Relaxed structures: Ca2Cr2O5

Biaxial strain was applied to Ca2Cr2O5 in the (001) plane. Positive strain is tensile. Indices refer to the conventional cell of the ordered crystal (Pbam). The atoms and the rest of the lattice relaxed, so that the only stress is the imposed one.

Ca2Cr2O5 (Pbam), -2% biaxial strain in the (001) plane, spin-polarized, not the ground state, relaxed in r2SCAN:
{"group": "Pbam", "cell": {"a": 5.242, "b": 9.83, "c": 3.961}, "sites": [["Ca", "4h", 0.2056, 0.1241, 0.5], ["Cr", "4g", 0.2336, 0.368, 0], ["O", "2a", 0, 0, 0], ["O", "4g", 0.1074, 0.6991, 0], ["O", "4h", 0.2168, 0.3837, 0.5]]}

Ca2Cr2O5 (Pbam), -2% biaxial strain in the (001) plane, spin-polarized, not the ground state, relaxed in PBEsol:
{"group": "Pbam", "cell": {"a": 5.111, "b": 9.953, "c": 3.938}, "sites": [["Ca", "4h", 0.216, 0.1209, 0.5], ["Cr", "4g", 0.2351, 0.3677, 0], ["O", "2a", 0, 0, 0], ["O", "4g", 0.1094, 0.6997, 0], ["O", "4h", 0.216, 0.3839, 0.5]]}

Ca2Cr2O5 (Pbam), -1% biaxial strain in the (001) plane, spin-polarized, not the ground state, relaxed in r2SCAN:
{"group": "Pbam", "cell": {"a": 5.295, "b": 9.93, "c": 3.932}, "sites": [["Ca", "4h", 0.2051, 0.1239, 0.5], ["Cr", "4g", 0.2351, 0.3676, 0], ["O", "2a", 0, 0, 0], ["O", "4g", 0.1032, 0.701, 0], ["O", "4h", 0.2167, 0.3853, 0.5]]}

Ca2Cr2O5 (Pbam), -1% biaxial strain in the (001) plane, spin-polarized, not the ground state, relaxed in PBEsol:
{"group": "Pbam", "cell": {"a": 5.163, "b": 10.055, "c": 3.907}, "sites": [["Ca", "4h", 0.2164, 0.1203, 0.5], ["Cr", "4g", 0.2368, 0.3673, 0], ["O", "2a", 0, 0, 0], ["O", "4g", 0.1049, 0.7016, 0], ["O", "4h", 0.2148, 0.386, 0.5]]}

Ca2Cr2O5 (Pbam), +1% biaxial strain in the (001) plane, spin-polarized, not the ground state, relaxed in r2SCAN:
{"group": "Pbam", "cell": {"a": 5.402, "b": 10.131, "c": 3.875}, "sites": [["Ca", "4h", 0.2048, 0.1231, 0.5], ["Cr", "4g", 0.2374, 0.3669, 0], ["O", "2a", 0, 0, 0], ["O", "4g", 0.0954, 0.7051, 0], ["O", "4h", 0.215, 0.3889, 0.5]]}

Ca2Cr2O5 (Pbam), +1% biaxial strain in the (001) plane, spin-polarized, not the ground state, relaxed in PBEsol:
{"group": "Pbam", "cell": {"a": 5.267, "b": 10.258, "c": 3.838}, "sites": [["Ca", "4h", 0.2169, 0.1192, 0.5], ["Cr", "4g", 0.2371, 0.3673, 0], ["O", "2a", 0, 0, 0], ["O", "4g", 0.0971, 0.7066, 0], ["O", "4h", 0.2089, 0.3908, 0.5]]}

Ca2Cr2O5 (Pbam), +2% biaxial strain in the (001) plane, spin-polarized, not the ground state, relaxed in r2SCAN:
{"group": "Pbam", "cell": {"a": 5.456, "b": 10.231, "c": 3.848}, "sites": [["Ca", "4h", 0.2049, 0.1226, 0.5], ["Cr", "4g", 0.2381, 0.3668, 0], ["O", "2a", 0, 0, 0], ["O", "4g", 0.092, 0.7071, 0], ["O", "4h", 0.2132, 0.391, 0.5]]}

Ca2Cr2O5 (Pbam), +2% biaxial strain in the (001) plane, spin-polarized, not the ground state, relaxed in PBEsol:
{"group": "Pbam", "cell": {"a": 5.32, "b": 10.36, "c": 3.804}, "sites": [["Ca", "4h", 0.2174, 0.1185, 0.5], ["Cr", "4g", 0.2365, 0.3672, 0], ["O", "2a", 0, 0, 0], ["O", "4g", 0.0938, 0.7091, 0], ["O", "4h", 0.2056, 0.3929, 0.5]]}

Ca2Cr2O5 (Pbam), +2% biaxial strain in the (001) plane, other dimensions held, spin-polarized, not the ground state, relaxed in r2SCAN:
{"group": "Pbam", "cell": {"a": 5.456, "b": 10.231, "c": 3.903}, "sites": [["Ca", "4h", 0.208, 0.122, 0.5], ["Cr", "4g", 0.241, 0.3657, 0], ["O", "2a", 0, 0, 0], ["O", "4g", 0.0917, 0.705, 0], ["O", "4h", 0.2187, 0.3882, 0.5]]}

Ca2Cr2O5 (Pbam), +2% biaxial strain in the (001) plane, other dimensions held, spin-polarized, not the ground state, relaxed in PBEsol:
{"group": "Pbam", "cell": {"a": 5.32, "b": 10.36, "c": 3.869}, "sites": [["Ca", "4h", 0.2213, 0.1179, 0.5], ["Cr", "4g", 0.2411, 0.366, 0], ["O", "2a", 0, 0, 0], ["O", "4g", 0.0931, 0.7063, 0], ["O", "4h", 0.2121, 0.3903, 0.5]]}
